Relaxed structures: AuBe

The amount of In in AuBe was varied, by putting it in place of one Au atom in cells of 32, 16 and 8 atoms. In each cell the atoms and the lattice relaxed.

In substituting for Au in AuBe (P213), 6.25% In, relaxed in PBEsol (VASP):
{"group": "R3", "cell": {"a": 13.207, "c": 8.131}, "sites": [["Au", "9b", 0.049, 0.6971, 0.9453], ["Au", "9b", 0.0535, 0.1968, 0.9494], ["Au", "9b", 0.1357, 0.0184, 0.6156], ["Au", "9b", 0.1523, 0.4519, 0.9466], ["Au", "9b", 0.163, 0.3337, 0.4825], ["Be", "3a", 0, 0, 0.8337], ["Be", "9b", 0.0009, 0.4997, 0.8425], ["Be", "9b", 0.0156, 0.3824, 0.3848], ["Be", "9b", 0.0167, 0.8706, 0.4081], ["Be", "9b", 0.0308, 0.8145, 0.718], ["Be", "9b", 0.1812, 0.7276, 0.7101], ["In", "3a", 0, 0, 0.158]]}

In substituting for Au in AuBe (P213), 12.5% In, relaxed in PBEsol (VASP):
{"group": "R3", "cell": {"a": 6.637, "c": 16.349}, "sites": [["Au", "3a", 0, 0, 0.5724], ["Au", "9b", 0.0899, 0.3993, 0.4722], ["Au", "9b", 0.1113, 0.3868, 0.9747], ["Be", "3a", 0, 0, 0.4205], ["Be", "3a", 0, 0, 0.9153], ["Be", "9b", 0.0179, 0.7829, 0.6883], ["Be", "9b", 0.0324, 0.7386, 0.2025], ["In", "3a", 0, 0, 0.0788]]}

In substituting for Au in AuBe (P213), 25% In, relaxed in PBEsol (VASP) (doubtful):
{"group": "R3", "cell": {"a": 6.628, "c": 8.39}, "sites": [["Au", "9b", 0.1045, 0.7169, 0.5514], ["Be", "3a", 0, 0, 0.6692], ["Be", "9b", 0.0156, 0.2417, 0.1075], ["In", "3a", 0, 0, 0.3542]]}
